Trigonal MoNb2AlC2 from first principles

This crystal was modelled from TiNb2AlC2 (P3m1; itself made from Nb3AlC2 by substitution) by replacing Ti by Mo.

Method
Structure relaxed by r2SCAN in our DFT code. Also run on that structure: the hybrid HSE06 (our DFT code). Relaxed separately: PBEsol (our DFT code) and the machine-learned potential PET-OMat-S.

Computing times, on virtual CPUs of a shared Intel Xeon server
Method | k-points | One run
r2SCAN (our DFT code) | 12×12×2 | 2.5 min on 1 CPU
r2SCAN (VASP) | 12×12×2 | not given
PBEsol (our DFT code) | 12×12×2 | 85 s on 1 CPU
HSE06 (our DFT code) | 11×11×2 | 2.7 min on 6 CPUs
HSEsol (our DFT code) | 11×11×2 | 3.5 min on 6 CPUs
PET-OMat-S | n/a | under 1 s on 1 CPU
One run is the wall time to compute the 12-atom cell from scratch, at fixed geometry with those k-points, plus any analysis of its bands, orbitals and charges, which differs between methods.

The formation energy's elemental references include diamond-cubic C. HSE06 tends to make a metal's bands too wide and its moments too large, so a GGA is often nearer to measurement. The density of states is a broadened average over interpolated bands, and can be 20% or more from the value at the Fermi level itself.

Structure
The crystal is trigonal (P3m1). Its primitive cell in POSCAR format:
MoNb2AlC2
1.0
3.0843 0 0
-1.5421 2.6711 0
0 0 19.0611
C Al Mo Nb
4 2 2 4
Direct
0.3333 0.6667 0.4339
0.6667 0.3333 0.9311
0.3333 0.6667 0.0658
0.6667 0.3333 0.5736
0 0 0.747
0 0 0.2493
0.3333 0.6667 0.6336
0 0 0.9985
0.6667 0.3333 0.3674
0.3333 0.6667 0.8668
0.6667 0.3333 0.1303
0 0 0.5028

Stability
At 0 K, PET-OMat-S finds no imaginary vibration in a supercell of 48 atoms.

Properties
Property | r2SCAN | HSE06 | PBEsol | PET-OMat-S
Formation energy (eV/atom) | −0.459 | n/a | −0.440 | −0.384
Volume per atom (Å³) | 13.09 | n/a | 12.86 | 13.31
Bulk modulus (GPa) | n/a | n/a | 222 | 195
Density of states within 0.4 eV of E_F (states/eV per atom) | 0.43 | 0.35 | 0.44 | n/a
Shear modulus (GPa) | n/a | n/a | 141 | 113
Debye temperature from elasticity (K) | n/a | n/a | 624 | 565

It has no band gap in r2SCAN, and the states at the Fermi level are mainly Nb d and Mo d. It has none in HSE06 or HSEsol either.